Au5HgSbO6 (P-31c)

This crystal was modelled from Ag5HgSbO6 (P-31c) by replacing Ag by Au.

Structure relaxed by PBE in the program VASP. Also run on that structure: the hybrid r2SCAN0 (VASP). Relaxed separately: the machine-learned potential SevenNet-0.

Computing times, on virtual CPUs of a shared server
Method | k-points | One run
PBE (VASP) | 4×4×2 | 2.6 min on 4 CPUs
r2SCAN0 (VASP) | 2×2×1 | 11 min on 6 CPUs
SevenNet-0 | n/a | 1 s on 1 CPU
One run is the wall time to compute the 26-atom cell from scratch, at fixed geometry with those k-points, plus any analysis of its bands, orbitals and charges, which differs between methods.

A machine-learned potential finds that this structure, once disturbed, distorts and gains at least 20 meV per atom. The r2SCAN0 k-mesh misses a band edge, which was reached by a step of 0.14 eV along the PBE bands. Spin-orbit coupling is left out of the properties listed below, though the crystal holds Hg.

data_Au5HgSbO6
_symmetry_space_group_name_H-M 'P-31c'
_symmetry_Int_Tables_number 163
_cell_length_a 6.085
_cell_length_b 6.085
_cell_length_c 12.376
_cell_angle_alpha 90
_cell_angle_beta 90
_cell_angle_gamma 120
loop_
_atom_site_label
_atom_site_fract_x
_atom_site_fract_y
_atom_site_fract_z
O1 0.398 0.0431 0.3436
Au1 0 0 0.1146
Au2 0 0.5 0
Sb1 0.6667 0.3333 0.25
Hg1 0.3333 0.6667 0.25

Hg has 6 O at 2.42 Å; Sb has 6 O at 2.06 Å.

At 0 K, SevenNet-0 finds it unstable against strain.

Property | Method and value
Band gap (eV) | PBE gives 0.00, r2SCAN0 gives 0.65
Formation energy (eV/atom) | PBE gives −0.287, SevenNet-0 gives −0.330
Volume per atom (Å³) | PBE gives 15.26, SevenNet-0 gives 15.37

It has no band gap in PBE. In Quantum ESPRESSO, PBE gives a formation energy of −0.241 eV/atom.